Computed properties of Cs2Sc2S3Te (P3m1)

Cs2Sc2S3Te was derived from Cs2Y2S3Te (P3m1) by replacing Y by Sc.

How was it computed?
The geometry is from r2SCAN (our DFT code, 500 eV cutoff) under symmetry constraints. Single-point runs followed with the hybrid HSE06 (our DFT code). Values from PBEsol (our DFT code) follow a separate relaxation.

Computing times, on virtual CPUs of a shared AMD EPYC server
Method | k-points | One run
r2SCAN (our DFT code) | 7×7×2 | 33 s on 1 CPU
PBEsol (our DFT code) | 7×7×2 | 20 s on 1 CPU
SCAN (GPAW) | 7×7×2 | not given
TM (VASP) | 7×7×2 | not given
DSH (our DFT code) | 4×4×1 | 46 s on 1 CPU
HSE06 (our DFT code) | 4×4×1 | 38 s on 1 CPU
RPA@r2SCAN (VASP) | n/a | not given
One run is the wall time to compute the 8-atom cell from scratch, at fixed geometry with those k-points, plus any analysis of its bands, orbitals and charges, which differs between methods. One run of DSH (our DFT code) leaves out the run for its permittivity. Semilocal runs correct the energies, forces and stresses of HSE06 (our DFT code) for a coarse k-mesh, and a single run's time leaves them out. The RPA's time for a cell covers about twenty starts of its program, on the primitive cell and several k-meshes, which count as one run.

Spin-orbit coupling is left out of the properties listed below, though the crystal holds Te. The formation energy's elemental references include the S8 molecule. The HSE06 k-mesh is coarse, which can put its gap about 0.05 eV off.

Where are the atoms?
data_Cs2Sc2S3Te
_symmetry_space_group_name_H-M 'P3m1'
_symmetry_Int_Tables_number 156
_cell_length_a 3.982
_cell_length_b 3.982
_cell_length_c 16.411
_cell_angle_alpha 90
_cell_angle_beta 90
_cell_angle_gamma 120
loop_
_atom_site_label
_atom_site_fract_x
_atom_site_fract_y
_atom_site_fract_z
S1 0 0 0.3204
S2 0.3333 0.6667 0.1567
S3 0.3333 0.6667 0.8419
Sc1 0.6667 0.3333 0.2383
Sc2 0.6667 0.3333 0.7623
Te1 0 0 0.6544
Cs1 0 0 0.999
Cs2 0.3333 0.6667 0.4769

What does the calculation predict?
Band gap (eV): r2SCAN gives 0.59, HSE06 gives 1.04, PBEsol gives 0.11
Formation energy (eV/atom): r2SCAN gives −1.839, PBEsol gives −1.620
Volume per atom (Å³): r2SCAN gives 28.17, PBEsol gives 26.92
Bulk modulus (GPa): PBEsol gives 45
Harmonic-mean electron mass (m_e): r2SCAN gives 0.663, HSE06 gives 0.558

In r2SCAN the gap is indirect; the valence edge is mainly Te p; the conduction edge is mainly Sc d. The hybrid DSH in our DFT code disagrees on the band gap, giving 1.51 eV.

What is known of its stability?
At 0 K, r2SCAN finds no imaginary vibration at the zone centre. The RPA's numerical error is about 5 meV per atom in a crystal with a clear gap and 15 in one without, or at times three times that, so it doesn't resolve smaller differences. In RPA@r2SCAN (VASP), at the r2SCAN geometry, this crystal's formation energy from the elements is −1.876 eV/atom.